Computed properties of LiCuH2 (R-3m)

LiCuH2 was derived from LiAgF2 (P4/mmm; itself made from LiF by substitution) by replacing Ag by Cu, then replacing F by H, then relaxing it anew from a structure of space group C2/m.

The geometry is from PBE (Quantum ESPRESSO, 45 Ry cutoff) under symmetry constraints. Single-point runs followed with r2SCAN+D3(BJ) (VASP) and LDA (GPAW). Values from the machine-learned potential MACE-MPA-0 follow a separate relaxation.

Computing times, on virtual CPUs of a shared server
Method | k-points | One run
PBE (Quantum ESPRESSO) | 12×12×5 | 1.8 min on 2 CPUs
LDA (GPAW) | 12×12×5 | not given
r2SCAN+D3(BJ) (VASP) | 12×12×5 | not given
MACE-MPA-0 | n/a | under 1 s on 1 CPU
One run is the wall time to compute the 4-atom cell from scratch, at fixed geometry with those k-points, plus any analysis of its bands, orbitals and charges, which differs between methods.

The cell relaxed into a higher symmetry, space group 166. The cell's proportions changed by 49% as it relaxed. In PBE, the conduction edge lies off the points of symmetry and was only roughly located, which at times puts the electron mass 10% or more off.

The crystal is trigonal (R-3m). Its primitive cell in extended XYZ format, in Å:
4
Lattice="2.5191 -1.4745 0.4204 2.5191 1.4745 0.4204 0.8891 0 5.0194" pbc="T T T"
Li 2.964 0 2.93
H 4.785 0 2.357
H 1.142 0 3.503
Cu 0 0 0

Li has 6 H at 1.91 Å.

Property | Method and value
Band gap (eV) | PBE gives 0.56, r2SCAN+D3(BJ) gives 0.87, LDA gives 0.56
Formation energy (eV/atom) | PBE gives −0.117, MACE-MPA-0 gives −0.163
Volume per atom (Å³) | PBE gives 9.05, MACE-MPA-0 gives 9.35
Bulk modulus (GPa) | MACE-MPA-0 gives 27
Harmonic-mean electron mass (m_e) | PBE gives 0.154, LDA gives 0.149
Harmonic-mean hole mass (m_e) | LDA gives 0.17

In PBE the gap is indirect; the valence edge is mainly Cu d and H s; the conduction edge is mainly Cu p.

At 0 K, MACE-MPA-0 finds no imaginary vibration in a supercell of 32 atoms. In PBE another structure, of space group I-42d, lies 70 meV/atom lower.